Relaxed structures: Sc4InAlN6

One point defect at a time was put into Sc4InAlN6: N vacancy (next to 2 Al, 1 In and 3 Sc); Sc vacancy (site 1 of 4). The perfect cell has 24 atoms. Its lattice was held, and the atoms relaxed.

Sc4InAlN6 (Pm), relaxed in r2SCAN (VASP):
{"group": "Pm", "cell": {"a": 5.458, "b": 3.17, "c": 7.752, "beta": 90.44}, "sites": [["Al", "1a", 0.3367, 0, 0.33], ["In", "1b", 0.1659, 0.5, 0.6643], ["N", "1a", 0.0093, 0, 0.4875], ["N", "1a", 0.3383, 0, 0.8407], ["N", "1a", 0.6602, 0, 0.1717], ["N", "1b", 0.1757, 0.5, 0.1751], ["N", "1b", 0.4954, 0.5, 0.4849], ["N", "1b", 0.8229, 0.5, 0.8359], ["Sc", "1a", 0.0011, 0, 0.0051], ["Sc", "1a", 0.6596, 0, 0.6646], ["Sc", "1b", 0.4991, 0.5, 0.006], ["Sc", "1b", 0.8359, 0.5, 0.3342]]}

A neutral N vacancy (next to 2 Al, 1 In and 3 Sc) in Sc4InAlN6 (Pm), 24-atom cell, relaxed in r2SCAN (VASP):
23
Lattice="-5.458 3.1698 0.0209 5.458 3.1698 -0.0209 0.0296 3.1698 -7.7515" pbc="T T T"
Sc 2.751 7.924 -7.759
Sc 2.731 4.755 -7.67
N 3.56 6.332 -6.37
N 0.95 7.924 -6.373
N 0.991 4.755 -6.322
N -1.898 6.347 -6.349
Al -3.688 6.206 -5.274
Al 1.77 6.473 -5.295
Sc -0.905 4.755 -5.157
Sc -0.881 7.924 -5.185
N 0.038 3.155 -3.962
N -2.777 4.755 -3.976
N 0.038 6.354 -3.962
In 1.219 4.755 -2.83
In 0.916 1.585 -2.585
Sc -1.765 3.256 -2.507
Sc -1.765 6.253 -2.507
N -0.957 1.585 -1.243
N -3.607 3.173 -1.217
N 1.851 3.166 -1.238
N -0.941 4.755 -1.234
Sc -0.001 3.173 0
Sc -0.001 6.336 0

A neutral N vacancy (next to 2 Al, 1 In and 3 Sc) in Sc4InAlN6 (Pm), 24-atom cell, relaxed in PBEsol (VASP):
23
Lattice="-5.4239 3.1539 0.0248 5.4239 3.1539 -0.0248 0.0351 3.1539 -7.7084" pbc="T T T"
Sc 0.032 3.152 -7.702
Sc 0.032 6.309 -7.702
Sc 2.74 7.885 -7.716
Sc 2.724 4.731 -7.636
N 0.985 4.731 -6.297
N -1.868 6.317 -6.321
N 3.556 6.299 -6.346
N 0.943 7.885 -6.348
Al 1.765 6.43 -5.263
Al -3.659 6.186 -5.238
Sc -0.867 7.885 -5.161
Sc -0.898 4.731 -5.13
N 0.03 3.14 -3.941
N -2.748 4.731 -3.947
N 0.03 6.322 -3.941
In 1.208 4.731 -2.807
In 0.91 1.577 -2.564
Sc -1.752 3.24 -2.492
Sc -1.752 6.221 -2.492
N -0.96 1.577 -1.235
N -3.579 3.156 -1.2
N 1.845 3.151 -1.225
N -0.938 4.731 -1.231

A neutral Sc vacancy (site 1 of 4) in Sc4InAlN6 (Pm), 24-atom cell, relaxed in r2SCAN (VASP):
23
Lattice="-5.458 3.1698 0.0209 5.458 3.1698 -0.0209 0.0296 3.1698 -7.7515" pbc="T T T"
Sc 2.735 4.75 -7.716
Sc -2.723 4.759 -7.695
N -1.803 6.34 -6.434
N 1.061 4.825 -6.274
N 3.502 6.34 -6.332
N 1.061 7.855 -6.274
Sc -0.845 4.723 -5.236
Al -3.662 6.34 -5.22
Al 1.849 6.34 -5.195
Sc -0.845 7.956 -5.236
N 0.083 3.17 -3.997
N 2.717 4.73 -3.99
N -2.741 4.779 -3.969
N 0.04 6.34 -3.94
Sc -1.838 3.17 -2.668
Sc -1.791 6.34 -2.57
In 0.903 1.563 -2.546
In 0.903 4.777 -2.546
N -1.02 1.677 -1.348
N -3.503 3.17 -1.289
N -1.02 4.662 -1.348
N 1.844 3.17 -1.215
Sc -0.016 3.17 -0.003

A neutral Sc vacancy (site 1 of 4) in Sc4InAlN6 (Pm), 24-atom cell, relaxed in PBEsol (VASP):
23
Lattice="-5.4239 3.1539 0.0248 5.4239 3.1539 -0.0248 0.0351 3.1539 -7.7084" pbc="T T T"
Sc -2.695 4.735 -7.655
Sc 2.729 4.727 -7.68
Sc 0.023 6.308 -7.707
N -1.782 6.308 -6.399
N 1.052 4.801 -6.254
N 3.497 6.308 -6.305
N 1.052 7.814 -6.254
Sc -0.834 4.699 -5.206
Al -3.625 6.308 -5.195
Al 1.842 6.308 -5.162
Sc -0.834 7.917 -5.206
N 0.075 3.154 -3.973
N 2.708 4.706 -3.97
N -2.716 4.756 -3.945
N 0.033 6.308 -3.922
Sc -1.826 3.154 -2.649
Sc -1.779 6.308 -2.56
In 0.896 1.555 -2.525
In 0.896 4.752 -2.525
N -1.021 1.668 -1.333
N -3.479 3.154 -1.267
N -1.021 4.639 -1.333
N 1.841 3.154 -1.202
